Relaxed structures: In2PAs

The P and As atoms of In2PAs were arranged in different patterns on the sites that they share. All patterns used one cell of 12 atoms with 6 of these sites, and the atoms and the lattice relaxed.

In2PAs (P3m1), P3m1 order with 17% unlike pairs, relaxed in PBEsol (GPAW):
{"group": "P3m1", "cell": {"a": 4.223, "c": 20.711}, "sites": [["As", "1a", 0, 0, 0.1291], ["As", "1b", "1/3", "2/3", 0.7865], ["As", "1c", "2/3", "1/3", 0.9578], ["In", "1a", 0, 0, 0.0025], ["In", "1a", 0, 0, 0.4976], ["In", "1b", "1/3", "2/3", 0.174], ["In", "1b", "1/3", "2/3", 0.6595], ["In", "1c", "2/3", "1/3", 0.3357], ["In", "1c", "2/3", "1/3", 0.8311], ["P", "1a", 0, 0, 0.6207], ["P", "1b", "1/3", "2/3", 0.2967], ["P", "1c", "2/3", "1/3", 0.4587]]}

In2PAs (P3m1), P3m1 order with 33% unlike pairs, relaxed in PBEsol (GPAW):
{"group": "P3m1", "cell": {"a": 4.223, "c": 20.698}, "sites": [["As", "1a", 0, 0, 0.1312], ["As", "1a", 0, 0, 0.6266], ["As", "1b", "1/3", "2/3", 0.7978], ["In", "1a", 0, 0, 0.0043], ["In", "1a", 0, 0, 0.4996], ["In", "1b", "1/3", "2/3", 0.1757], ["In", "1b", "1/3", "2/3", 0.6711], ["In", "1c", "2/3", "1/3", 0.3376], ["In", "1c", "2/3", "1/3", 0.8424], ["P", "1b", "1/3", "2/3", 0.2985], ["P", "1c", "2/3", "1/3", 0.4607], ["P", "1c", "2/3", "1/3", 0.9653]]}
